Relaxed structures: Ca2MgSi2O7

In Ca2MgSi2O7, every O atom was replaced by S or Se. Each began in the structure of Ca2MgSi2O7, and the atoms and the lattice relaxed within its symmetry.

Ca2MgSi2O7 (P-421m), relaxed in r2SCAN (VASP):
{"group": "P-42_1m", "cell": {"a": 7.828, "c": 4.989}, "sites": [["Ca", "4e", 0.1676, 0.6676, 0.505], ["Mg", "2a", 0, 0, 0], ["O", "2c", 0, 0.5, 0.1846], ["O", "4e", 0.1413, 0.3587, 0.7465], ["O", "8f", 0.0817, 0.1847, 0.2174], ["Si", "4e", 0.1408, 0.3592, 0.0679]]}

Ca2MgSi2S7 (P-421m), relaxed in PBEsol (VASP):
{"group": "P-42_1m", "cell": {"a": 9.535, "c": 6.051}, "sites": [["Ca", "4e", 0.1593, 0.6593, 0.5217], ["Mg", "2a", 0, 0, 0], ["S", "2c", 0, 0.5, 0.2326], ["S", "4e", 0.1433, 0.3567, 0.742], ["S", "8f", 0.0801, 0.172, 0.2619], ["Si", "4e", 0.1471, 0.3529, 0.0838]]}

Ca2MgSi2Se7 (P-421m), unstable to distortion according to a learned potential, relaxed in PBEsol (VASP):
{"group": "P-42_1m", "cell": {"a": 10.03, "c": 6.348}, "sites": [["Ca", "4e", 0.1542, 0.6542, 0.5398], ["Mg", "2a", 0, 0, 0], ["Se", "2c", 0, 0.5, 0.242], ["Se", "4e", 0.1438, 0.3562, 0.7362], ["Se", "8f", 0.0798, 0.1682, 0.2702], ["Si", "4e", 0.1483, 0.3517, 0.0858]]}
